Relaxed structures: MnAl

In MnAl, one Al atom in 16 was replaced by In, Hg or Pb. All runs used one cell of 32 atoms, in which the atoms and the lattice relaxed.

In substituting for Al in MnAl (P4/mmm), 1 in 16, spin-polarized, relaxed in PBEsol:
{"group": "I4/mmm", "cell": {"a": 7.748, "c": 13.825}, "sites": [["Al", "2a", 0, 0, 0], ["Al", "4c", 0, 0.5, 0], ["Al", "4d", 0, 0.5, 0.25], ["Al", "4e", 0, 0, 0.2505], ["Al", "8f", 0.25, 0.25, 0.25], ["Al", "8h", 0.2459, 0.2459, 0], ["In", "2b", 0, 0, 0.5], ["Mn", "16n", 0, 0.2499, 0.1262], ["Mn", "16n", 0, 0.2557, 0.3724]]}

Hg substituting for Al in MnAl (P4/mmm), 1 in 16, spin-polarized, relaxed in PBEsol:
{"group": "I4/mmm", "cell": {"a": 7.729, "c": 13.9}, "sites": [["Al", "2a", 0, 0, 0], ["Al", "4c", 0, 0.5, 0], ["Al", "4d", 0, 0.5, 0.25], ["Al", "4e", 0, 0, 0.2493], ["Al", "8f", 0.25, 0.25, 0.25], ["Al", "8h", 0.2481, 0.2481, 0], ["Hg", "2b", 0, 0, 0.5], ["Mn", "16n", 0, 0.2504, 0.1257], ["Mn", "16n", 0, 0.2554, 0.3713]]}

Pb substituting for Al in MnAl (P4/mmm), 1 in 16, spin-polarized, relaxed in PBEsol:
{"group": "I4/mmm", "cell": {"a": 7.737, "c": 13.99}, "sites": [["Al", "2a", 0, 0, 0], ["Al", "4c", 0, 0.5, 0], ["Al", "4d", 0, 0.5, 0.25], ["Al", "4e", 0, 0, 0.2495], ["Al", "8f", 0.25, 0.25, 0.25], ["Al", "8h", 0.2423, 0.2423, 0], ["Mn", "16n", 0, 0.2502, 0.1265], ["Mn", "16n", 0, 0.2568, 0.3717], ["Pb", "2b", 0, 0, 0.5]]}
